Relaxed structures: Ge2Bi2Te5

One point defect at a time was put into Ge2Bi2Te5: Te vacancy (next to 6 Ge); Ge interstitial. The perfect cell has 36 atoms. Its lattice was held, and the atoms relaxed.

A neutral Te vacancy (next to 6 Ge) in Ge2Bi2Te5 (P-3m1), 36-atom cell, relaxed in r2SCAN+rVV10 (VASP):
{"group": "P-3m1", "cell": {"a": 8.609, "c": 17.486}, "sites": [["Bi", "2c", 0, 0, 0.1904], ["Bi", "6i", 0.0003, 0.5002, 0.1909], ["Ge", "2d", "1/3", "2/3", 0.4038], ["Ge", "6i", 0.1654, 0.3308, 0.5926], ["Te", "2d", "1/3", "2/3", 0.0905], ["Te", "2d", "1/3", "2/3", 0.6815], ["Te", "3f", 0, 0.5, 0.5], ["Te", "6i", 0.1659, 0.3318, 0.3119], ["Te", "6i", 0.1668, 0.3335, 0.9096]]}

A neutral Te vacancy (next to 6 Ge) in Ge2Bi2Te5 (P-3m1), 36-atom cell, relaxed in rev-vdW-DF2 (VASP):
{"group": "P-3m1", "cell": {"a": 8.66, "c": 17.321}, "sites": [["Bi", "2c", 0, 0, 0.186], ["Bi", "6i", 0.0002, 0.5001, 0.8133], ["Ge", "2d", "1/3", "2/3", 0.4025], ["Ge", "6i", 0.1646, 0.3291, 0.5941], ["Te", "2d", "1/3", "2/3", 0.0844], ["Te", "2d", "1/3", "2/3", 0.6845], ["Te", "3f", 0, 0.5, 0.5], ["Te", "6i", 0.166, 0.3321, 0.3085], ["Te", "6i", 0.1668, 0.3336, 0.916]]}

A neutral Ge interstitial in Ge2Bi2Te5 (P-3m1), 36-atom cell, spin-polarized, relaxed in r2SCAN+rVV10 (VASP):
{"group": "P-3m1", "cell": {"a": 8.609, "c": 17.486}, "sites": [["Bi", "2c", 0, 0, 0.2026], ["Bi", "6i", 0.0042, 0.5021, 0.1945], ["Ge", "1a", 0, 0, 0], ["Ge", "2d", "1/3", "2/3", 0.4084], ["Ge", "6i", 0.1676, 0.3351, 0.5938], ["Te", "1b", 0, 0, 0.5], ["Te", "2d", "1/3", "2/3", 0.0924], ["Te", "2d", "1/3", "2/3", 0.6862], ["Te", "3f", 0, 0.5, 0.5], ["Te", "6i", 0.165, 0.33, 0.907], ["Te", "6i", 0.1677, 0.3354, 0.3126]]}

A neutral Ge interstitial in Ge2Bi2Te5 (P-3m1), 36-atom cell, spin-polarized, relaxed in rev-vdW-DF2 (VASP):
{"group": "P-3m1", "cell": {"a": 8.66, "c": 17.321}, "sites": [["Bi", "2c", 0, 0, 0.2005], ["Bi", "6i", 0.006, 0.503, 0.1919], ["Ge", "1a", 0, 0, 0], ["Ge", "2d", "1/3", "2/3", 0.4081], ["Ge", "6i", 0.1677, 0.3353, 0.595], ["Te", "1b", 0, 0, 0.5], ["Te", "2d", "1/3", "2/3", 0.0865], ["Te", "2d", "1/3", "2/3", 0.6893], ["Te", "3f", 0, 0.5, 0.5], ["Te", "6i", 0.167, 0.334, 0.9102], ["Te", "6i", 0.1677, 0.3354, 0.3108]]}
